Relaxed structures: PtNiSi2

One point defect at a time was put into PtNiSi2: Si vacancy (next to 4 Ni, 2 Pt and 2 Si); Si-on-Ni antisite. The perfect cell has 32 atoms. Its lattice was held, and the atoms relaxed.

A neutral Si vacancy (next to 4 Ni, 2 Pt and 2 Si) in PtNiSi2 (Pmc21), 32-atom cell, relaxed in PBEsol:
31
Lattice="0 5.7804 5.3459 0 -5.7804 5.3459 6.8972 0 5.3459" pbc="T T T"
Pt 0 0.38 2.664
Si 0 -2.04 3.645
Si 0 3.663 3.621
Si 1.712 1.078 4.4
Ni 1.768 -2.537 5.225
Ni 1.761 3.179 5.35
Pt 0 5.353 5.321
Pt 0 -0.421 5.373
Pt 3.459 -0.374 5.354
Si 3.378 -3.738 6.309
Si 0 2.042 6.315
Si 3.519 2.043 6.309
Si 1.712 -1.127 7.066
Si 5.195 -1.05 7.067
Si 1.702 4.73 7.067
Pt 3.462 -5.393 8.032
Ni 1.77 -3.202 8.012
Ni 5.165 -3.186 7.988
Pt 0 0.388 8.024
Pt 3.435 0.388 8.032
Ni 1.732 2.595 7.988
Ni 5.127 2.579 8.012
Si 3.439 -2.033 8.988
Si 3.458 3.748 8.988
Si 5.186 1.078 9.746
Si 5.242 -4.669 9.817
Si 1.655 1.112 9.817
Ni 5.129 -2.537 10.571
Pt 3.438 -0.374 10.7
Ni 5.136 3.179 10.695
Si 5.185 -1.127 12.412

A neutral Si vacancy (next to 4 Ni, 2 Pt and 2 Si) in PtNiSi2 (Pmc21), 32-atom cell, relaxed in r2SCAN:
31
Lattice="0 5.812 5.3637 0 -5.812 5.3637 6.9072 0 5.3637" pbc="T T T"
Pt 0 0.363 2.67
Si 0 3.702 3.629
Si 0 -2.038 3.659
Si 1.713 1.089 4.416
Ni 1.792 -2.558 5.242
Pt 0 5.394 5.33
Pt 0 -0.425 5.387
Pt 3.466 -0.369 5.364
Ni 1.765 3.181 5.382
Si 3.379 -3.777 6.329
Si 0 2.031 6.333
Si 3.529 2.035 6.329
Si 1.715 -1.143 7.086
Si 5.205 -1.063 7.085
Si 1.702 4.749 7.085
Ni 5.175 -3.19 8.026
Pt 0 0.383 8.044
Ni 1.732 2.622 8.026
Pt 3.462 -5.43 8.051
Ni 1.781 -3.205 8.062
Pt 3.446 0.382 8.051
Ni 5.126 2.607 8.062
Si 3.447 -2.023 9.014
Si 3.46 3.789 9.014
Si 5.248 -4.689 9.845
Si 1.659 1.123 9.845
Si 5.194 1.089 9.78
Ni 5.116 -2.558 10.606
Pt 3.441 -0.369 10.728
Ni 5.143 3.181 10.746
Si 5.192 -1.143 12.45

A neutral Si-on-Ni antisite in PtNiSi2 (Pmc21), 32-atom cell, relaxed in PBEsol:
32
Lattice="0 5.7804 5.3459 0 -5.7804 5.3459 6.8972 0 5.3459" pbc="T T T"
Pt 0.043 0.404 2.676
Si 1.724 1.01 4.535
Ni 1.724 3.169 5.299
Ni 1.724 -2.61 5.443
Pt 3.492 -0.439 5.353
Pt 0.029 5.389 5.364
Si 0.002 2.08 6.33
Si 3.447 2.08 6.33
Si 5.199 -1.099 7.089
Si 1.724 -0.938 7.055
Si 1.724 4.648 7.096
Pt 3.405 -5.377 8.022
Si 1.724 -3.182 7.98
Ni 5.172 -3.206 7.958
Pt 3.487 0.419 8.03
Ni 1.724 2.565 8
Ni 5.174 2.574 7.958
Si 6.894 -2.088 8.99
Si 3.523 -1.99 8.962
Si 3.452 3.692 8.99
Si 6.823 3.791 8.962
Si 5.141 -4.684 9.736
Si 5.205 1.096 9.736
Si 1.724 1.114 9.769
Ni 5.126 -2.569 10.634
Ni 5.219 3.211 10.634
Pt 3.42 -0.392 10.71
Pt 6.854 -0.439 10.699
Si 6.789 -3.774 11.573
Si 3.556 2.007 11.573
Si 5.147 -1.099 12.435
Pt 6.859 0.419 13.376

A neutral Si-on-Ni antisite in PtNiSi2 (Pmc21), 32-atom cell, relaxed in r2SCAN:
32
Lattice="0 5.812 5.3637 0 -5.812 5.3637 6.9072 0 5.3637" pbc="T T T"
Pt 0.015 0.381 2.674
Si 1.727 1.024 4.517
Ni 1.727 3.169 5.332
Pt 3.491 -0.43 5.36
Pt 0.033 5.424 5.371
Ni 1.727 -2.639 5.489
Si 0.003 2.073 6.345
Si 3.45 2.073 6.345
Si 5.195 -1.118 7.103
Si 1.727 -0.937 7.069
Si 1.727 4.675 7.119
Pt 3.438 -5.431 8.038
Si 1.727 -3.155 8.037
Ni 5.188 -3.213 7.998
Pt 3.489 0.416 8.045
Ni 1.727 2.595 8.04
Ni 5.172 2.599 7.998
Si 6.904 -2.079 9.016
Si 3.543 -1.983 8.992
Si 3.456 3.733 9.016
Si 6.818 3.829 8.992
Si 5.156 -4.704 9.77
Si 1.727 1.131 9.801
Si 5.205 1.108 9.77
Ni 5.14 -2.6 10.685
Pt 3.421 -0.388 10.735
Pt 6.87 -0.43 10.723
Ni 5.221 3.212 10.685
Si 6.807 -3.815 11.625
Si 3.554 1.997 11.625
Si 5.166 -1.118 12.467
Pt 6.871 0.416 13.409
